Relaxed structures: CuAg3Zn2Si2S8

A uniaxial stress strained CuAg3Zn2Si2S8 along [010]. Positive strain is tensile. Indices refer to the conventional cell of the ordered crystal (P1). The atoms and the rest of the lattice relaxed, so that the only stress is the imposed one.

CuAg3Zn2Si2S8 (P1), relaxed in r2SCAN (VASP):
16
Lattice="0.0113 7.3517 0.0034 6.8417 -0.0014 0.0146 -0.0593 -0.016 -6.3619" pbc="T T T"
Ag 5.607 1.761 -6.346
S 2.345 7.32 -4.265
S 2.596 3.697 -4.08
S 5.582 5.408 -4.054
S 5.577 1.916 -3.839
Si 4.538 3.698 -3.256
Zn 4.403 7.309 -3.244
Ag 1.125 1.887 -3.112
Ag 1.041 5.467 -3.054
S 4.564 3.789 -1.109
S 4.273 7.221 -0.885
S 1.293 1.75 -0.636
S 1.102 5.608 -0.577
Zn 2.486 3.715 -0.061
Cu 5.639 5.548 0.005
Si 2.316 7.315 -0.019

CuAg3Zn2Si2S8 (P1), -2% uniaxial strain along [010], relaxed in r2SCAN (VASP):
16
Lattice="0.0125 7.4109 0.0016 6.7056 -0.0001 0.0117 -0.056 -0.0146 -6.3983" pbc="T T T"
Ag 5.461 1.805 -6.365
S 2.295 7.379 -4.31
S 2.501 3.727 -4.11
S 5.467 5.441 -4.094
S 5.46 1.938 -3.869
Si 4.441 3.729 -3.283
Zn 4.337 7.362 -3.252
Ag 1.131 1.874 -3.107
Ag 1.039 5.54 -3.059
S 4.481 3.827 -1.135
S 4.228 7.278 -0.896
S 1.268 1.758 -0.644
S 1.087 5.659 -0.595
Zn 2.426 3.745 -0.051
Cu 5.53 5.581 0.003
Si 2.277 7.377 -0.027

CuAg3Zn2Si2S8 (P1), -2% uniaxial strain along [010], relaxed in PBEsol (VASP):
16
Lattice="0.0132 7.3885 -0.0016 6.6006 0.0007 -0.0011 -0.043 -0.0118 -6.3504" pbc="T T T"
Ag 5.364 1.808 -6.317
Cu 5.391 5.55 -6.348
S 2.242 7.36 -4.267
S 2.435 3.72 -4.088
S 5.409 5.435 -4.079
S 5.403 1.922 -3.863
Si 4.384 3.716 -3.265
Zn 4.284 7.338 -3.239
Ag 1.147 1.87 -3.085
Ag 1.054 5.526 -3.046
S 4.437 3.812 -1.11
S 4.199 7.262 -0.895
S 1.217 1.763 -0.658
S 1.052 5.633 -0.619
Zn 2.379 3.734 -0.067
Si 2.236 7.358 -0.041

CuAg3Zn2Si2S8 (P1), -1% uniaxial strain along [010], relaxed in r2SCAN (VASP):
16
Lattice="0.0118 7.38 0.0025 6.774 -0.0008 0.0128 -0.0574 -0.0152 -6.3805" pbc="T T T"
Ag 5.537 1.784 -6.358
S 2.32 7.349 -4.288
S 2.548 3.712 -4.095
S 5.523 5.424 -4.076
S 5.517 1.926 -3.855
Si 4.49 3.713 -3.27
Zn 4.368 7.334 -3.243
Ag 1.125 1.88 -3.112
Ag 1.037 5.504 -3.058
S 4.523 3.808 -1.123
S 4.251 7.249 -0.888
S 1.282 1.753 -0.642
S 1.096 5.631 -0.587
Zn 2.458 3.727 -0.053
Cu 5.589 5.564 0.002
Si 2.297 7.344 -0.023

CuAg3Zn2Si2S8 (P1), -1% uniaxial strain along [010], relaxed in PBEsol (VASP):
16
Lattice="0.0131 7.3563 -0.0007 6.668 0.0005 -0.0004 -0.0441 -0.0125 -6.3332" pbc="T T T"
Ag 5.433 1.789 -6.307
S 2.272 7.328 -4.246
S 2.482 3.704 -4.073
S 5.468 5.414 -4.063
S 5.463 1.91 -3.849
Si 4.432 3.699 -3.253
Zn 4.322 7.307 -3.232
Ag 1.146 1.873 -3.087
Ag 1.056 5.491 -3.045
S 4.474 3.793 -1.098
S 4.222 7.229 -0.889
S 1.226 1.759 -0.654
S 1.057 5.606 -0.613
Zn 2.405 3.719 -0.07
Cu 5.494 5.542 -0.001
Si 2.255 7.325 -0.038

CuAg3Zn2Si2S8 (P1), +1% uniaxial strain along [010], relaxed in r2SCAN (VASP):
16
Lattice="0.0103 7.3235 0.0043 6.9109 -0.0025 0.0152 -0.0602 -0.0167 -6.3425" pbc="T T T"
S 2.375 7.293 -4.242
S 2.642 3.684 -4.063
S 5.64 5.39 -4.036
S 5.635 1.905 -3.825
Si 4.587 3.682 -3.243
Zn 4.443 7.28 -3.235
Ag 1.123 1.891 -3.117
Ag 1.042 5.438 -3.053
S 4.602 3.769 -1.096
S 4.296 7.194 -0.877
S 1.306 1.746 -0.633
S 1.11 5.584 -0.568
Zn 2.512 3.702 -0.062
Ag 5.743 1.757 0.005
Cu 5.691 5.527 0.004
Si 2.335 7.287 -0.016

CuAg3Zn2Si2S8 (P1), +1% uniaxial strain along [010], relaxed in PBEsol (VASP):
16
Lattice="0.0125 7.2932 0.001 6.8027 -0.0002 0.0007 -0.046 -0.0138 -6.2983" pbc="T T T"
Ag 5.574 1.752 -6.288
S 2.326 7.264 -4.204
S 2.574 3.673 -4.046
S 5.585 5.376 -4.028
S 5.581 1.886 -3.82
Si 4.53 3.666 -3.231
Zn 4.393 7.247 -3.217
Ag 1.145 1.881 -3.092
Ag 1.059 5.42 -3.043
S 4.55 3.755 -1.076
S 4.268 7.167 -0.874
S 1.246 1.75 -0.647
S 1.07 5.554 -0.599
Zn 2.459 3.69 -0.078
Cu 5.615 5.504 -0.006
Si 2.292 7.261 -0.032

CuAg3Zn2Si2S8 (P1), +2% uniaxial strain along [010], relaxed in r2SCAN (VASP):
16
Lattice="0.0093 7.2961 0.0048 6.9793 -0.0035 0.0156 -0.0609 -0.0171 -6.3232" pbc="T T T"
S 2.402 7.267 -4.22
S 2.686 3.671 -4.046
S 5.697 5.373 -4.017
S 5.691 1.893 -3.812
Si 4.635 3.667 -3.231
Zn 4.478 7.253 -3.223
Ag 1.119 1.896 -3.123
Ag 1.043 5.41 -3.054
S 4.643 3.749 -1.084
S 4.321 7.168 -0.869
S 1.321 1.744 -0.631
S 1.121 5.561 -0.562
Zn 2.542 3.692 -0.063
Ag 5.82 1.738 -0.008
Cu 5.745 5.505 0.003
Si 2.355 7.26 -0.014

CuAg3Zn2Si2S8 (P1), +2% uniaxial strain along [010], relaxed in PBEsol (VASP):
16
Lattice="0.0113 7.262 0.0018 6.87 -0.0014 0.0009 -0.0467 -0.0145 -6.2797" pbc="T T T"
Ag 5.645 1.732 -6.278
S 2.352 7.233 -4.182
S 2.62 3.658 -4.031
S 5.643 5.357 -4.011
S 5.64 1.874 -3.806
Si 4.579 3.65 -3.219
Zn 4.428 7.216 -3.209
Ag 1.144 1.885 -3.095
Ag 1.06 5.385 -3.041
S 4.589 3.735 -1.065
S 4.29 7.137 -0.868
S 1.257 1.746 -0.644
S 1.076 5.527 -0.591
Zn 2.486 3.676 -0.082
Cu 5.669 5.482 -0.009
Si 2.31 7.229 -0.029

CuAg3Zn2Si2S8 (P1), +2% uniaxial strain along [010], other dimensions held, relaxed in r2SCAN (VASP):
16
Lattice="0.0115 7.3513 0.0037 6.9793 -0.0015 0.0151 -0.0604 -0.0162 -6.3611" pbc="T T T"
S 2.404 7.321 -4.255
S 2.679 3.696 -4.071
S 5.691 5.41 -4.041
S 5.686 1.916 -3.833
Si 4.631 3.697 -3.252
Zn 4.481 7.311 -3.244
Ag 1.126 1.9 -3.137
Ag 1.05 5.459 -3.072
S 4.644 3.784 -1.099
S 4.332 7.225 -0.875
S 1.327 1.749 -0.635
S 1.132 5.608 -0.569
Zn 2.542 3.715 -0.064
Ag 5.811 1.766 -0.002
Cu 5.743 5.548 0.006
Si 2.363 7.314 -0.016

CuAg3Zn2Si2S8 (P1), +2% uniaxial strain along [010], other dimensions held, relaxed in PBEsol (VASP):
16
Lattice="0.0132 7.3239 0.0001 6.87 0.0004 0.0001 -0.0459 -0.0131 -6.3154" pbc="T T T"
Ag 5.64 1.76 -6.313
S 2.354 7.296 -4.216
S 2.61 3.688 -4.051
S 5.637 5.399 -4.035
S 5.633 1.899 -3.829
Si 4.575 3.683 -3.239
Zn 4.433 7.281 -3.228
Ag 1.149 1.89 -3.111
Ag 1.066 5.444 -3.06
S 4.591 3.771 -1.077
S 4.303 7.199 -0.873
S 1.266 1.754 -0.65
S 1.087 5.58 -0.599
Zn 2.486 3.704 -0.078
Cu 5.667 5.525 -0.008
Si 2.317 7.291 -0.033
